Relaxed structures: RhPt5Pd4

Films of RhPt5Pd4 were cut with (110) or (101) faces. Each has the bulk's composition, and bare surfaces. Indices refer to the conventional cell of the ordered crystal (P4/mmm). On the tetragonal axes of the simpler crystal in which Rh and Pd aren't told apart, (110) is of the type {110} and (101) is of the type {501}. The in-plane lattice was held at the bulk's, and all atoms relaxed.

RhPt5Pd4 (P4/mmm), relaxed in PBEsol:
{"group": "P4/mmm", "cell": {"a": 2.747, "c": 19.422}, "sites": [["Pd", "2g", 0, 0, 0.1981], ["Pd", "2g", 0, 0, 0.3996], ["Pt", "1d", 0.5, 0.5, 0.5], ["Pt", "2h", 0.5, 0.5, 0.0969], ["Pt", "2h", 0.5, 0.5, 0.299], ["Rh", "1a", 0, 0, 0]]}

The (110) surface of RhPt5Pd4 (P4/mmm), 7.8 Å film, relaxed in r2SCAN:
40
Lattice="19.5958 0 0 0 3.9063 0 0 0 18.8208" pbc="T T F"
Pd 3.857 1.953 6.428
Pd 7.829 1.953 6.445
Pd 11.767 1.953 6.445
Pd 15.739 1.953 6.428
Pt 1.872 0 6.572
Pt 5.852 0 6.6
Pt 9.798 0 6.61
Pt 13.744 0 6.6
Pt 17.723 0 6.572
Rh 0 1.953 6.582
Rh 0 0 8.444
Pd 3.864 0 8.417
Pd 7.818 0 8.433
Pd 11.778 0 8.433
Pd 15.732 0 8.417
Pt 1.914 1.953 8.452
Pt 5.839 1.953 8.453
Pt 9.798 1.953 8.459
Pt 13.757 1.953 8.453
Pt 17.681 1.953 8.452
Pt 1.914 0 10.369
Pt 5.839 0 10.368
Pt 9.798 0 10.362
Pt 13.757 0 10.368
Pt 17.681 0 10.369
Rh 0 1.953 10.377
Pd 3.864 1.953 10.404
Pd 7.818 1.953 10.387
Pd 11.778 1.953 10.387
Pd 15.732 1.953 10.404
Rh 0 0 12.238
Pt 1.872 1.953 12.249
Pt 5.852 1.953 12.221
Pt 9.798 1.953 12.211
Pt 13.744 1.953 12.221
Pt 17.723 1.953 12.249
Pd 3.857 0 12.393
Pd 7.829 0 12.376
Pd 11.767 0 12.376
Pd 15.739 0 12.393

The (110) surface of RhPt5Pd4 (P4/mmm), 7.8 Å film, relaxed in PBEsol:
40
Lattice="19.4222 0 0 0 3.8841 0 0 0 18.8208" pbc="T T F"
Pd 3.836 1.942 6.464
Pd 7.761 1.942 6.475
Pd 11.661 1.942 6.475
Pd 15.587 1.942 6.464
Pt 1.868 0 6.586
Pt 5.806 0 6.602
Pt 9.711 0 6.613
Pt 13.616 0 6.602
Pt 17.554 0 6.586
Rh 0 1.942 6.6
Rh 0 0 8.449
Pd 3.842 0 8.427
Pd 7.753 0 8.441
Pd 11.669 0 8.441
Pd 15.58 0 8.427
Pt 1.904 1.942 8.455
Pt 5.796 1.942 8.451
Pt 9.711 1.942 8.456
Pt 13.626 1.942 8.451
Pt 17.519 1.942 8.455
Pt 1.904 0 10.366
Pt 5.796 0 10.37
Pt 9.711 0 10.365
Pt 13.626 0 10.37
Pt 17.519 0 10.366
Rh 0 1.942 10.372
Pd 3.842 1.942 10.394
Pd 7.753 1.942 10.38
Pd 11.669 1.942 10.38
Pd 15.58 1.942 10.394
Rh 0 0 12.221
Pt 1.868 1.942 12.235
Pt 5.806 1.942 12.218
Pt 9.711 1.942 12.208
Pt 13.616 1.942 12.218
Pt 17.554 1.942 12.235
Pd 7.761 0 12.346
Pd 11.661 0 12.346
Pd 3.836 0 12.357
Pd 15.587 0 12.357

The (101) surface of RhPt5Pd4 (P4/mmm), 10.9 Å film, relaxed in r2SCAN:
40
Lattice="19.7895 0 0 0 2.7622 0 0 0 23.3432" pbc="T T F"
Pd 11.663 0 6.642
Pt 1.427 1.381 6.58
Pd 15.564 0 7.136
Pt 5.596 1.381 7.135
Rh 19.237 0 7.623
Pt 9.603 1.381 7.644
Pd 3.395 0 7.871
Pt 13.461 1.381 8.13
Pd 7.478 0 8.504
Pt 17.273 1.381 8.705
Pt 1.253 1.381 9.202
Pd 11.382 0 9.336
Pt 5.226 1.381 9.678
Pd 15.14 0 9.852
Rh 18.947 0 10.329
Pt 9.165 1.381 10.323
Pd 3.063 0 10.716
Pt 13.038 1.381 11.022
Pd 6.999 0 11.298
Pt 16.915 1.381 11.483
Pt 0.945 1.381 11.86
Pd 10.861 0 12.045
Pt 4.822 1.381 12.321
Pd 14.797 0 12.627
Rh 18.703 0 13.014
Pt 8.695 1.381 13.021
Pd 2.72 0 13.491
Pt 12.634 1.381 13.666
Pd 6.478 0 14.007
Pt 16.607 1.381 14.142
Pt 0.586 1.381 14.638
Pd 10.382 0 14.839
Pt 4.399 1.381 15.213
Pd 14.465 0 15.473
Rh 18.413 0 15.721
Pt 8.257 1.381 15.699
Pd 2.296 0 16.207
Pt 12.264 1.381 16.208
Pd 6.197 0 16.701
Pt 16.433 1.381 16.763

The (101) surface of RhPt5Pd4 (P4/mmm), 10.9 Å film, relaxed in PBEsol:
40
Lattice="19.6154 0 0 0 2.7465 0 0 0 23.3432" pbc="T T F"
Pt 1.476 1.373 6.605
Pd 11.558 0 6.653
Pd 15.425 0 7.15
Pt 5.558 1.373 7.155
Rh 19.119 0 7.648
Pt 9.51 1.373 7.647
Pd 3.386 0 7.948
Pt 13.334 1.373 8.139
Pd 7.403 0 8.543
Pt 17.139 1.373 8.694
Pt 1.266 1.373 9.233
Pd 11.258 0 9.33
Pt 5.185 1.373 9.707
Pd 15.014 0 9.837
Rh 18.798 0 10.332
Pt 9.075 1.373 10.323
Pd 3.045 0 10.76
Pt 12.92 1.373 10.985
Pd 6.936 0 11.319
Pt 16.77 1.373 11.454
Pt 0.933 1.373 11.889
Pd 10.767 0 12.025
Pt 4.783 1.373 12.358
Pd 14.658 0 12.584
Rh 18.521 0 13.011
Pt 8.627 1.373 13.02
Pd 2.689 0 13.506
Pt 12.518 1.373 13.636
Pd 6.444 0 14.013
Pt 16.437 1.373 14.11
Pt 0.563 1.373 14.649
Pd 10.3 0 14.801
Pt 4.369 1.373 15.204
Pd 14.316 0 15.395
Rh 18.199 0 15.695
Pt 8.193 1.373 15.696
Pd 2.278 0 16.193
Pt 12.145 1.373 16.188
Pd 6.145 0 16.691
Pt 16.227 1.373 16.738
